Relaxed structures: WAl5

A uniaxial stress strained WAl5 along [1-100]. Positive strain is tensile. Indices refer to the conventional cell of the ordered crystal (R32). On the hexagonal axes of the simpler crystal in which Al and W aren't told apart, [1-100] is of the type <11-20>. The atoms and the rest of the lattice relaxed, so that the only stress is the imposed one.

WAl5 (R32), relaxed in HISS (our DFT code):
{"group": "R32", "cell": {"a": 4.887, "c": 13.077}, "sites": [["Al", "6c", 0, 0, 0.3382], ["Al", "9e", 0, 0.6561, 0.5], ["W", "3a", 0, 0, 0]]}

WAl5 (R32), +1.2% uniaxial strain along [1-100], relaxed in r2SCAN (our DFT code):
{"group": "C2", "cell": {"a": 8.576, "b": 4.879, "c": 5.215, "beta": 123.18}, "sites": [["Al", "2b", 0, 0.8439, 0.5], ["Al", "4c", 0.162, 0.4987, 0.9865], ["Al", "4c", 0.1717, 0.3298, 0.4994], ["W", "2a", 0, 0.9991, 0]]}

WAl5 (R32), +1.2% uniaxial strain along [1-100], relaxed in PBEsol (our DFT code):
{"group": "C2", "cell": {"a": 8.594, "b": 4.891, "c": 5.213, "beta": 123.28}, "sites": [["Al", "2b", 0, 0.8453, 0.5], ["Al", "4c", 0.1616, 0.4987, 0.9857], ["Al", "4c", 0.1725, 0.329, 0.4996], ["W", "2a", 0, 0.9993, 0]]}

WAl5 (R32), +1.2% uniaxial strain along [1-100], relaxed in OFR2 (VASP):
{"group": "C2", "cell": {"a": 8.558, "b": 4.87, "c": 5.204, "beta": 123.19}, "sites": [["Al", "2b", 0, 0.8444, 0.5], ["Al", "4c", 0.162, 0.4986, 0.9865], ["Al", "4c", 0.172, 0.3297, 0.4995], ["W", "2a", 0, 0.9992, 0]]}

WAl5 (R32), +1.2% uniaxial strain along [1-100], relaxed in HISS (our DFT code):
{"group": "C2", "cell": {"a": 8.565, "b": 4.877, "c": 5.198, "beta": 123.27}, "sites": [["Al", "2b", 0, 0.8457, 0.5], ["Al", "4c", 0.1612, 0.4987, 0.9841], ["Al", "4c", 0.1726, 0.3288, 0.4994], ["W", "2a", 0, 0.9993, 0]]}

WAl5 (R32), +1.2% uniaxial strain along [1-100], relaxed in HSE06 (our DFT code):
{"group": "C2", "cell": {"a": 8.603, "b": 4.898, "c": 5.214, "beta": 123.34}, "sites": [["Al", "2b", 0, 0.8459, 0.5], ["Al", "4c", 0.1611, 0.4987, 0.9841], ["Al", "4c", 0.1728, 0.3286, 0.4996], ["W", "2a", 0, 0.9994, 0]]}

WAl5 (R32), +2.4% uniaxial strain along [1-100], relaxed in r2SCAN (our DFT code):
{"group": "C2", "cell": {"a": 8.678, "b": 4.865, "c": 5.221, "beta": 123.49}, "sites": [["Al", "2b", 0, 0.8457, 0.5], ["Al", "4c", 0.1615, 0.4972, 0.9857], ["Al", "4c", 0.1722, 0.3308, 0.4988], ["W", "2a", 0, 0.9982, 0]]}

WAl5 (R32), +2.4% uniaxial strain along [1-100], relaxed in PBEsol (our DFT code):
{"group": "C2", "cell": {"a": 8.696, "b": 4.877, "c": 5.219, "beta": 123.6}, "sites": [["Al", "2b", 0, 0.8471, 0.5], ["Al", "4c", 0.161, 0.4974, 0.9846], ["Al", "4c", 0.1732, 0.3298, 0.4992], ["W", "2a", 0, 0.9987, 0]]}

WAl5 (R32), +2.4% uniaxial strain along [1-100], relaxed in OFR2 (VASP):
{"group": "C2", "cell": {"a": 8.659, "b": 4.856, "c": 5.209, "beta": 123.51}, "sites": [["Al", "2b", 0, 0.8461, 0.5], ["Al", "4c", 0.1614, 0.4971, 0.9855], ["Al", "4c", 0.1727, 0.3306, 0.499], ["W", "2a", 0, 0.9984, 0]]}

WAl5 (R32), +2.4% uniaxial strain along [1-100], relaxed in HISS (our DFT code):
{"group": "C2", "cell": {"a": 8.667, "b": 4.861, "c": 5.189, "beta": 123.4}, "sites": [["Al", "2b", 0, 0.8475, 0.5], ["Al", "4c", 0.1605, 0.4972, 0.9827], ["Al", "4c", 0.1734, 0.3298, 0.4987], ["W", "2a", 0, 0.9986, 0]]}

WAl5 (R32), +2.4% uniaxial strain along [1-100], relaxed in HSE06 (our DFT code):
{"group": "C2", "cell": {"a": 8.706, "b": 4.884, "c": 5.208, "beta": 123.53}, "sites": [["Al", "2b", 0, 0.8477, 0.5], ["Al", "4c", 0.1604, 0.4973, 0.9827], ["Al", "4c", 0.1736, 0.3295, 0.499], ["W", "2a", 0, 0.9988, 0]]}

WAl5 (R32), +3.6% uniaxial strain along [1-100], relaxed in r2SCAN (our DFT code):
{"group": "C2", "cell": {"a": 8.78, "b": 4.85, "c": 5.226, "beta": 123.79}, "sites": [["Al", "2b", 0, 0.8476, 0.5], ["Al", "4c", 0.1608, 0.4956, 0.9846], ["Al", "4c", 0.1729, 0.332, 0.4983], ["W", "2a", 0, 0.9972, 0]]}

WAl5 (R32), +3.6% uniaxial strain along [1-100], relaxed in PBEsol (our DFT code):
{"group": "C2", "cell": {"a": 8.798, "b": 4.861, "c": 5.222, "beta": 123.86}, "sites": [["Al", "2b", 0, 0.849, 0.5], ["Al", "4c", 0.1602, 0.4958, 0.9835], ["Al", "4c", 0.1739, 0.3307, 0.4989], ["W", "2a", 0, 0.9979, 0]]}

WAl5 (R32), +3.6% uniaxial strain along [1-100], relaxed in OFR2 (VASP):
{"group": "C2", "cell": {"a": 8.761, "b": 4.841, "c": 5.214, "beta": 123.8}, "sites": [["Al", "2b", 0, 0.848, 0.5], ["Al", "4c", 0.1607, 0.4955, 0.9844], ["Al", "4c", 0.1734, 0.3317, 0.4986], ["W", "2a", 0, 0.9976, 0]]}

WAl5 (R32), +3.6% uniaxial strain along [1-100], relaxed in HISS (our DFT code):
{"group": "C2", "cell": {"a": 8.769, "b": 4.848, "c": 5.19, "beta": 123.66}, "sites": [["Al", "2b", 0, 0.8494, 0.5], ["Al", "4c", 0.1596, 0.4957, 0.9813], ["Al", "4c", 0.1742, 0.3307, 0.4984], ["W", "2a", 0, 0.9979, 0]]}

WAl5 (R32), +3.6% uniaxial strain along [1-100], relaxed in HSE06 (our DFT code):
{"group": "C2", "cell": {"a": 8.808, "b": 4.869, "c": 5.206, "beta": 123.73}, "sites": [["Al", "2b", 0, 0.8496, 0.5], ["Al", "4c", 0.1595, 0.4957, 0.9812], ["Al", "4c", 0.1745, 0.3303, 0.4988], ["W", "2a", 0, 0.9982, 0]]}

WAl5 (R32), +3.6% uniaxial strain along [1-100], other dimensions held, relaxed in r2SCAN (our DFT code):
{"group": "C2", "cell": {"a": 8.78, "b": 4.893, "c": 5.264, "beta": 123.78}, "sites": [["Al", "2b", 0, 0.8473, 0.5], ["Al", "4c", 0.1608, 0.4967, 0.9845], ["Al", "4c", 0.1732, 0.3305, 0.4989], ["W", "2a", 0, 0.9982, 0]]}

WAl5 (R32), +3.6% uniaxial strain along [1-100], other dimensions held, relaxed in PBEsol (our DFT code):
{"group": "C2", "cell": {"a": 8.798, "b": 4.903, "c": 5.263, "beta": 123.86}, "sites": [["Al", "2b", 0, 0.8488, 0.5], ["Al", "4c", 0.1602, 0.4968, 0.9834], ["Al", "4c", 0.1742, 0.3294, 0.4993], ["W", "2a", 0, 0.9988, 0]]}

WAl5 (R32), +3.6% uniaxial strain along [1-100], other dimensions held, relaxed in OFR2 (VASP):
{"group": "C2", "cell": {"a": 8.761, "b": 4.882, "c": 5.253, "beta": 123.78}, "sites": [["Al", "2b", 0, 0.8479, 0.5], ["Al", "4c", 0.1607, 0.4964, 0.9843], ["Al", "4c", 0.1737, 0.3305, 0.4991], ["W", "2a", 0, 0.9985, 0]]}

WAl5 (R32), +3.6% uniaxial strain along [1-100], other dimensions held, relaxed in HISS (our DFT code):
{"group": "C2", "cell": {"a": 8.768, "b": 4.886, "c": 5.248, "beta": 123.84}, "sites": [["Al", "2b", 0, 0.8489, 0.5], ["Al", "4c", 0.1597, 0.4966, 0.9817], ["Al", "4c", 0.1744, 0.3296, 0.4989], ["W", "2a", 0, 0.9988, 0]]}

WAl5 (R32), +3.6% uniaxial strain along [1-100], other dimensions held, relaxed in HSE06 (our DFT code):
{"group": "C2", "cell": {"a": 8.808, "b": 4.908, "c": 5.264, "beta": 123.9}, "sites": [["Al", "2b", 0, 0.8491, 0.5], ["Al", "4c", 0.1596, 0.4967, 0.9816], ["Al", "4c", 0.1746, 0.3292, 0.4992], ["W", "2a", 0, 0.9991, 0]]}
